Relaxed structures: MgO2

In MgO2, one Mg atom in 8 was replaced by Si, Nb or Hf. All runs used one cell of 24 atoms, in which the atoms and the lattice relaxed.

Si substituting for Mg in MgO2 (Pa-3), 1 in 8, relaxed in r2SCAN (VASP):
24
Lattice="-0.0199 -4.8519 -4.9503 -4.7018 4.7688 0.0632 0.0416 4.747 -4.8458" pbc="T T T"
O -4.352 4.321 -7.958
O -2.773 1.893 -7.761
O -0.425 0.374 -7.024
O -1.936 2.702 -6.814
O -4.378 2.635 -5.45
O -2.671 5.182 -5.306
O -2.977 0.289 -5.237
O -4.32 7.756 -5.13
Si -0.061 -4.772 -4.983
Mg -2.349 -2.456 -4.9
Mg -4.689 4.697 -4.911
Mg -2.553 2.587 -4.622
O -0.347 -3.008 -4.503
O -0.476 1.989 -4.459
O -1.963 -0.476 -4.428
O -1.693 4.473 -4.419
O -3.949 3.943 -3.353
O -2.696 1.787 -2.745
Mg -2.156 -0.084 -2.391
Mg -0.043 2.2 -2.443
Mg -4.671 2.444 -2.422
Mg -2.507 4.751 -2.396
O -1.934 2.79 -1.936
O -0.392 0.42 -1.587

Si substituting for Mg in MgO2 (Pa-3), 1 in 8, relaxed in PBEsol (VASP):
24
Lattice="-0.0263 -4.8591 -4.9637 -4.7056 4.7752 0.058 0.0406 4.7579 -4.8627" pbc="T T T"
O -4.369 4.331 -7.986
O -2.779 1.905 -7.784
O -0.432 0.377 -7.055
O -1.947 2.704 -6.838
O -4.392 2.63 -5.47
O -2.98 0.284 -5.251
O -2.666 5.194 -5.327
O -4.329 7.768 -5.145
Si -0.066 -4.782 -4.991
Mg -2.355 -2.457 -4.913
Mg -4.696 4.709 -4.942
Mg -2.563 2.594 -4.635
O -0.353 -3.009 -4.521
O -0.478 1.998 -4.477
O -1.967 -0.47 -4.441
O -1.701 4.489 -4.437
O -3.951 3.943 -3.382
O -2.698 1.793 -2.746
Mg -0.045 2.205 -2.454
Mg -2.152 -0.086 -2.4
Mg -4.682 2.45 -2.432
Mg -2.524 4.763 -2.4
O -1.941 2.793 -1.945
O -0.375 0.41 -1.598

Si substituting for Mg in MgO2 (Pa-3), 1 in 8, relaxed in HSE06 (VASP):
24
Lattice="-0.0326 -4.8588 -4.9528 -4.6947 4.7698 0.0568 0.0427 4.7557 -4.8501" pbc="T T T"
O -4.367 4.34 -7.972
O -2.769 1.904 -7.76
O -0.428 0.366 -7.046
O -1.95 2.704 -6.84
O -4.387 2.613 -5.454
O -2.651 5.186 -5.303
O -2.976 0.269 -5.228
O -4.328 7.756 -5.126
Si -0.071 -4.781 -4.983
Mg 0.002 -0.072 -4.982
Mg -2.362 -2.463 -4.902
Mg -2.57 2.618 -4.6
O -0.35 -3.014 -4.526
O -0.47 2.014 -4.464
O -1.99 -0.476 -4.443
O -1.693 4.495 -4.44
O -3.932 3.927 -3.381
O -2.685 1.793 -2.734
Mg -2.15 -0.084 -2.392
Mg -0.041 2.201 -2.44
Mg -4.674 2.443 -2.434
Mg -2.517 4.757 -2.398
O -1.942 2.779 -1.942
O -0.373 0.405 -1.593

Nb substituting for Mg in MgO2 (Pa-3), 1 in 8, spin-polarized, relaxed in r2SCAN (VASP):
24
Lattice="0.0587 -4.8975 -4.9192 -4.9335 4.9465 0.0099 -0.0143 4.9222 -4.9442" pbc="T T T"
Mg -2.457 2.529 -9.805
O -2.897 2.046 -7.794
O -4.458 4.605 -7.832
Mg -2.466 4.968 -7.342
Mg -4.903 7.402 -7.346
O -1.991 2.914 -6.954
O -0.429 0.432 -6.931
O -4.236 3.091 -5.577
O -3.096 5.633 -5.542
O -2.949 0.412 -5.298
O -4.558 7.923 -5.282
Nb -0.246 5.104 -4.974
Mg -2.441 2.475 -4.911
Mg -4.871 4.917 -4.933
O -0.431 1.996 -4.493
O -2.029 -0.394 -4.435
O -1.789 4.284 -4.375
O -0.565 -3.048 -4.248
O -4.296 4.272 -3.114
O -2.858 2.049 -2.881
Mg -0.045 2.487 -2.48
Mg -2.483 4.9 -2.517
O -2.039 2.931 -1.976
O -0.561 0.584 -1.815

Nb substituting for Mg in MgO2 (Pa-3), 1 in 8, spin-polarized, relaxed in PBEsol (VASP):
24
Lattice="0.0512 -4.8958 -4.9291 -4.9261 4.9354 0.0118 -0.0127 4.911 -4.9447" pbc="T T T"
Mg -2.46 2.505 -9.827
O -4.47 4.603 -7.856
O -2.887 2.038 -7.803
Mg -2.472 4.938 -7.339
Mg -4.892 7.398 -7.343
O -2 2.893 -6.956
O -0.429 0.427 -6.95
O -4.256 3.046 -5.572
O -3.063 5.595 -5.535
O -2.963 0.389 -5.286
O -4.561 7.922 -5.267
Mg -2.462 2.471 -4.912
Mg -4.845 4.887 -4.931
O -0.433 2.003 -4.501
O -2.036 -0.401 -4.442
O -1.776 4.278 -4.381
O -0.569 -3.043 -4.251
O -4.306 4.272 -3.099
O -2.851 2.046 -2.872
Mg -0.036 2.489 -2.484
Mg -2.492 4.893 -2.528
O -2.033 2.92 -1.986
O -0.55 0.573 -1.839
Nb -0.211 0.189 -0.046

Hf substituting for Mg in MgO2 (Pa-3), 1 in 8, relaxed in r2SCAN (VASP):
24
Lattice="0.0437 -4.9517 -4.6906 -5.0249 5.0372 -0.0416 -0.0855 4.9937 -4.7314" pbc="T T T"
O -4.669 4.653 -7.689
O -2.984 2.103 -7.518
Mg -0.087 -2.345 -7.067
Mg -2.719 5.087 -7.102
Mg -5.023 7.486 -7.119
O -0.444 0.439 -6.669
O -2.093 3.017 -6.704
O -2.825 0.54 -5.151
O -4.653 7.869 -5.164
O -4.54 3.008 -5.133
O -3.15 5.366 -5.064
Mg -2.511 2.56 -4.726
O -2.04 4.58 -4.426
Mg -5.04 4.967 -4.395
O -2.088 -0.433 -4.282
O -0.52 2.002 -4.266
O -0.324 -2.967 -4.246
O -2.972 2.134 -2.808
O -4.383 4.409 -2.511
Mg -2.487 5.02 -2.464
O -2.139 3.093 -2.013
O -1.015 0.957 -1.737
Hf -4.962 5.016 -0.587
Mg -2.413 2.376 -0.126

Hf substituting for Mg in MgO2 (Pa-3), 1 in 8, relaxed in PBEsol (VASP):
24
Lattice="0.0345 -4.9546 -4.6956 -5.0237 5.0357 -0.0467 -0.0832 4.9993 -4.7393" pbc="T T T"
O -4.68 4.657 -7.714
O -2.989 2.105 -7.533
Mg -0.089 -2.349 -7.077
Mg -2.721 5.087 -7.116
Mg -5.028 7.49 -7.131
O -0.445 0.437 -6.686
O -2.102 3.016 -6.726
O -2.828 0.535 -5.158
O -4.664 7.877 -5.172
O -4.544 3.003 -5.138
O -3.15 5.358 -5.071
Mg -2.51 2.562 -4.737
Mg -0.022 -0.07 -4.352
O -2.035 4.589 -4.442
O -0.318 -2.971 -4.25
O -2.096 -0.434 -4.293
O -0.519 2.003 -4.275
O -2.972 2.141 -2.813
O -4.39 4.415 -2.507
Mg -2.485 5.026 -2.472
O -2.142 3.095 -2.027
O -1.026 0.963 -1.724
Hf -4.955 5.017 -0.583
Mg -2.404 2.367 -0.139

Hf substituting for Mg in MgO2 (Pa-3), 1 in 8, relaxed in HSE06 (VASP):
24
Lattice="0.0428 -4.9567 -4.6945 -5.0267 5.0426 -0.0429 -0.0849 5.0008 -4.7375" pbc="T T T"
O -4.677 4.667 -7.692
O -2.972 2.116 -7.523
Mg -0.09 -2.346 -7.072
Mg -2.717 5.097 -7.111
O -0.44 0.437 -6.7
O -2.104 3.008 -6.717
O -4.669 7.874 -5.164
O -2.83 0.528 -5.144
O -4.552 3.01 -5.132
O -3.136 5.368 -5.062
Mg -2.516 2.562 -4.735
O -2.052 4.591 -4.442
Mg -5.037 4.979 -4.391
O -0.31 -2.96 -4.262
O -2.093 -0.417 -4.297
O -0.512 2.019 -4.28
O -2.964 2.148 -2.806
O -4.387 4.415 -2.505
Mg -2.486 5.021 -2.465
Mg -4.938 2.492 -2.395
O -2.15 3.084 -2.02
O -1.01 0.956 -1.735
Hf -4.969 5.015 -0.589
Mg -2.408 2.377 -0.125
